Relaxed structures: AlN

Biaxial strain was applied to AlN in the (10-10) plane. Positive strain is tensile. The atoms and the rest of the lattice relaxed, so that the only stress is the imposed one.

AlN (P63mc), -1.2% biaxial strain in the (10-10) plane, relaxed in r2SCAN (VASP):
{"group": "Cmc2_1", "cell": {"a": 3.068, "b": 5.417, "c": 4.916}, "sites": [["Al", "4a", 0, 0.3339, 0.9993], ["N", "4a", 0, 0.3352, 0.6157]]}

AlN (P63mc), -1.2% biaxial strain in the (10-10) plane, relaxed in PBEsol (VASP):
{"group": "Cmc2_1", "cell": {"a": 3.076, "b": 5.436, "c": 4.924}, "sites": [["Al", "4a", 0, 0.334, 0.9996], ["N", "4a", 0, 0.3353, 0.6154]]}

AlN (P63mc), -1.2% biaxial strain in the (10-10) plane, relaxed in PBEsol+D3(BJ) (GPAW):
{"group": "Cmc2_1", "cell": {"a": 3.068, "b": 5.424, "c": 4.905}, "sites": [["Al", "4a", 0, 0.334, 0.9998], ["N", "4a", 0, 0.3353, 0.6152]]}

AlN (P63mc), -2.4% biaxial strain in the (10-10) plane, relaxed in r2SCAN (VASP):
{"group": "Cmc2_1", "cell": {"a": 3.03, "b": 5.459, "c": 4.856}, "sites": [["Al", "4a", 0, 0.3346, 0.0005], ["N", "4a", 0, 0.337, 0.6145]]}

AlN (P63mc), -2.4% biaxial strain in the (10-10) plane, relaxed in PBEsol (VASP):
{"group": "Cmc2_1", "cell": {"a": 3.039, "b": 5.481, "c": 4.864}, "sites": [["Al", "4a", 0, 0.3347, 0.0008], ["N", "4a", 0, 0.3372, 0.6142]]}

AlN (P63mc), -2.4% biaxial strain in the (10-10) plane, relaxed in PBEsol+D3(BJ) (GPAW):
{"group": "Cmc2_1", "cell": {"a": 3.031, "b": 5.471, "c": 4.845}, "sites": [["Al", "4a", 0, 0.3348, 0.0011], ["N", "4a", 0, 0.3373, 0.6139]]}

AlN (P63mc), -3.6% biaxial strain in the (10-10) plane, relaxed in r2SCAN (VASP):
{"group": "Cmc2_1", "cell": {"a": 2.993, "b": 5.504, "c": 4.796}, "sites": [["Al", "4a", 0, 0.3354, 0.0018], ["N", "4a", 0, 0.3388, 0.6132]]}

AlN (P63mc), -3.6% biaxial strain in the (10-10) plane, relaxed in PBEsol (VASP):
{"group": "Cmc2_1", "cell": {"a": 3.002, "b": 5.528, "c": 4.804}, "sites": [["Al", "4a", 0, 0.3355, 0.0023], ["N", "4a", 0, 0.3391, 0.6127]]}

AlN (P63mc), -3.6% biaxial strain in the (10-10) plane, relaxed in PBEsol+D3(BJ) (GPAW):
{"group": "Cmc2_1", "cell": {"a": 2.993, "b": 5.521, "c": 4.786}, "sites": [["Al", "4a", 0, 0.3357, 0.0026], ["N", "4a", 0, 0.3393, 0.6124]]}

AlN (P63mc), -3.6% biaxial strain in the (10-10) plane, other dimensions held, relaxed in r2SCAN (VASP):
{"group": "Cmc2_1", "cell": {"a": 2.993, "b": 5.378, "c": 4.796}, "sites": [["Al", "4a", 0, 0.3347, 0.0006], ["N", "4a", 0, 0.3369, 0.6144]]}

AlN (P63mc), -3.6% biaxial strain in the (10-10) plane, other dimensions held, relaxed in PBEsol (VASP):
{"group": "Cmc2_1", "cell": {"a": 3.002, "b": 5.393, "c": 4.804}, "sites": [["Al", "4a", 0, 0.3347, 0.0009], ["N", "4a", 0, 0.337, 0.6141]]}

AlN (P63mc), -3.6% biaxial strain in the (10-10) plane, other dimensions held, relaxed in PBEsol+D3(BJ) (GPAW):
{"group": "Cmc2_1", "cell": {"a": 2.993, "b": 5.378, "c": 4.786}, "sites": [["Al", "4a", 0, 0.3348, 0.0011], ["N", "4a", 0, 0.3371, 0.6139]]}
